Crystal record: Mg4CuPdGe2 (P-6m2)

This crystal was modelled from Mg4PtPdGe2 (P-6m2) by replacing Pt by Cu.

How was it computed?
r2SCAN: meta-GGA DFT (VASP), gave the structure
PET-OMat-S: machine-learned potential, relaxed for itself

Computing times, on virtual CPUs of a shared AMD EPYC server
Method | k-points | One run
r2SCAN (VASP) | 11×11×5 | 4 min on 4 CPUs
PET-OMat-S | n/a | under 1 s on 1 CPU
One run is the wall time to compute the 8-atom cell from scratch, at fixed geometry with those k-points, plus any analysis of its bands, orbitals and charges, which differs between methods.

The density of states is a broadened average over interpolated bands, and can be 20% or more from the value at the Fermi level itself.

Where are the atoms?
data_Mg4CuPdGe2
_symmetry_space_group_name_H-M 'P-6m2'
_symmetry_Int_Tables_number 187
_cell_length_a 4.333
_cell_length_b 4.333
_cell_length_c 8.695
_cell_angle_alpha 90
_cell_angle_beta 90
_cell_angle_gamma 120
loop_
_atom_site_label
_atom_site_fract_x
_atom_site_fract_y
_atom_site_fract_z
Mg1 0.6667 0.3333 0.3325
Mg2 0 0 0.1635
Ge1 0.3333 0.6667 0
Ge2 0.3333 0.6667 0.5
Pd1 0.6667 0.3333 0
Cu1 0 0 0.5

What does the calculation predict?
Property | r2SCAN | PET-OMat-S
Formation energy (eV/atom) | −0.229 | −0.235
Volume per atom (Å³) | 17.67 | 18.10
Bulk modulus (GPa) | n/a | 65
Density of states at E_F (states/eV per atom) | 0.32 | n/a

It has no band gap in r2SCAN.

What is known of its stability?
At 0 K, PET-OMat-S finds it unstable, with imaginary vibration in a supercell of 32 atoms (down to 31i cm⁻¹).